Computed properties of CrFeCo6Si8 (R3)

This crystal was modelled from FeCo3Si4 (R3; itself made from CoSi by substitution) by replacing 50% of the Fe by Mn in an ordered pattern, then replacing Mn by Cr.

Structure relaxed by PBEsol in the program VASP. Relaxed separately: the machine-learned potential SevenNet-l3i5.

Computing times, on virtual CPUs of a shared server
Method | k-points | One run
PBEsol (VASP) | 6×6×6 | 3.2 min on 16 CPUs
SevenNet-l3i5 | n/a | 1.6 s on 1 CPU
One run is the wall time to compute the 16-atom cell from scratch, at fixed geometry with those k-points, plus any analysis of its bands, orbitals and charges, which differs between methods.

The density of states is a broadened average over interpolated bands, and can be 20% or more from the value at the Fermi level itself. The orbitals' densities at the program's own Fermi level add up to more than the PBEsol density of states. Two such values in three are over 10% too low, and some by half. Bulk CrFeCo6Si8 was computed with parallel spins. At its relaxed geometry under PBEsol, one antiparallel start ends within 15 meV per magnetic atom, so the true order is left open.

The crystal is trigonal, R3 (No. 146, hexagonal axes), with a = 6.247 Å, c = 15.331 Å. Its sites are Si 3a (0, 0, 0.0776), 3a (0, 0, 0.5793), 9b (0.2712, 0.2248, 0.3066), 9b (0.6253, 0.0675, 0.1421); Cr 3a (0, 0, 0.4298); Fe 3a (0, 0, 0.9294); Co 9b (0.0249, 0.2594, 0.1888), 9b (0.4106, 0.0971, 0.0238).

At 0 K, SevenNet-l3i5 finds no imaginary vibration at the zone centre.

Formation energy (eV/atom): PBEsol gives −0.632, SevenNet-l3i5 gives −0.570
Spin moment per atom (μB): PBEsol gives 0.12
Volume per atom (Å³): PBEsol gives 10.79, SevenNet-l3i5 gives 11.07
Bulk modulus (GPa): SevenNet-l3i5 gives 192
Density of states within 0.4 eV of E_F (states/eV per atom): PBEsol gives 0.71

It has no band gap in PBEsol, and the states at the Fermi level are mainly Co d.